Relaxed structures: TiTa2NbC4

Biaxial strain was applied to TiTa2NbC4 in the (001) plane. Positive strain is tensile. Indices refer to the conventional cell of the ordered crystal (P2/m). The atoms and the rest of the lattice relaxed, so that the only stress is the imposed one.

TiTa2NbC4 (P2/m), relaxed in r2SCAN (VASP):
{"group": "P2/m", "cell": {"a": 5.434, "b": 3.142, "c": 5.44, "beta": 109.38}, "sites": [["C", "2m", 0.2491, 0, 0.7465], ["C", "2n", 0.2509, 0.5, 0.253], ["Nb", "1e", 0.5, 0.5, 0], ["Ta", "1a", 0, 0, 0], ["Ta", "1f", 0, 0.5, 0.5], ["Ti", "1g", 0.5, 0, 0.5]]}

TiTa2NbC4 (P2/m), -0.75% biaxial strain in the (001) plane, relaxed in r2SCAN (VASP):
{"group": "P2/m", "cell": {"a": 5.394, "b": 3.119, "c": 5.459, "beta": 109.16}, "sites": [["C", "2m", 0.2493, 0, 0.7463], ["C", "2n", 0.2513, 0.5, 0.2534], ["Nb", "1e", 0.5, 0.5, 0], ["Ta", "1a", 0, 0, 0], ["Ta", "1f", 0, 0.5, 0.5], ["Ti", "1g", 0.5, 0, 0.5]]}

TiTa2NbC4 (P2/m), -0.75% biaxial strain in the (001) plane, relaxed in PBEsol (VASP):
{"group": "P2/m", "cell": {"a": 5.358, "b": 3.098, "c": 5.425, "beta": 109.18}, "sites": [["C", "2m", 0.2504, 0, 0.7466], ["C", "2n", 0.2525, 0.5, 0.2539], ["Nb", "1e", 0.5, 0.5, 0], ["Ta", "1a", 0, 0, 0], ["Ta", "1f", 0, 0.5, 0.5], ["Ti", "1g", 0.5, 0, 0.5]]}

TiTa2NbC4 (P2/m), +0.75% biaxial strain in the (001) plane, relaxed in r2SCAN (VASP):
{"group": "P2/m", "cell": {"a": 5.422, "b": 3.166, "c": 5.475, "beta": 109.6}, "sites": [["C", "2m", 0.2532, 0, 0.7512], ["C", "2n", 0.2527, 0.5, 0.2505], ["Nb", "1f", 0, 0.5, 0.5], ["Ta", "1a", 0, 0, 0], ["Ta", "1e", 0.5, 0.5, 0], ["Ti", "1g", 0.5, 0, 0.5]]}

TiTa2NbC4 (P2/m), +0.75% biaxial strain in the (001) plane, relaxed in PBEsol (VASP):
{"group": "P2/m", "cell": {"a": 5.384, "b": 3.145, "c": 5.439, "beta": 109.63}, "sites": [["C", "2m", 0.2531, 0, 0.7501], ["C", "2n", 0.2533, 0.5, 0.2518], ["Nb", "1f", 0, 0.5, 0.5], ["Ta", "1a", 0, 0, 0], ["Ta", "1e", 0.5, 0.5, 0], ["Ti", "1g", 0.5, 0, 0.5]]}

TiTa2NbC4 (P2/m), +1.5% biaxial strain in the (001) plane, relaxed in r2SCAN (VASP):
{"group": "P2/m", "cell": {"a": 5.404, "b": 3.189, "c": 5.516, "beta": 109.83}, "sites": [["C", "2m", 0.253, 0, 0.7514], ["C", "2n", 0.2523, 0.5, 0.2502], ["Nb", "1f", 0, 0.5, 0.5], ["Ta", "1a", 0, 0, 0], ["Ta", "1e", 0.5, 0.5, 0], ["Ti", "1g", 0.5, 0, 0.5]]}

TiTa2NbC4 (P2/m), +1.5% biaxial strain in the (001) plane, relaxed in PBEsol (VASP):
{"group": "P2/m", "cell": {"a": 5.365, "b": 3.168, "c": 5.479, "beta": 109.87}, "sites": [["C", "2m", 0.2529, 0, 0.7503], ["C", "2n", 0.253, 0.5, 0.2514], ["Nb", "1f", 0, 0.5, 0.5], ["Ta", "1a", 0, 0, 0], ["Ta", "1e", 0.5, 0.5, 0], ["Ti", "1g", 0.5, 0, 0.5]]}

TiTa2NbC4 (P2/m), +1.5% biaxial strain in the (001) plane, other dimensions held, relaxed in r2SCAN (VASP):
{"group": "P2/m", "cell": {"a": 5.447, "b": 3.189, "c": 5.516, "beta": 109.65}, "sites": [["C", "2m", 0.2531, 0, 0.7516], ["C", "2n", 0.2522, 0.5, 0.2499], ["Nb", "1f", 0, 0.5, 0.5], ["Ta", "1a", 0, 0, 0], ["Ta", "1e", 0.5, 0.5, 0], ["Ti", "1g", 0.5, 0, 0.5]]}

TiTa2NbC4 (P2/m), +1.5% biaxial strain in the (001) plane, other dimensions held, relaxed in PBEsol (VASP):
{"group": "P2/m", "cell": {"a": 5.413, "b": 3.168, "c": 5.479, "beta": 109.67}, "sites": [["C", "2m", 0.2529, 0, 0.7505], ["C", "2n", 0.2528, 0.5, 0.2511], ["Nb", "1f", 0, 0.5, 0.5], ["Ta", "1a", 0, 0, 0], ["Ta", "1e", 0.5, 0.5, 0], ["Ti", "1g", 0.5, 0, 0.5]]}
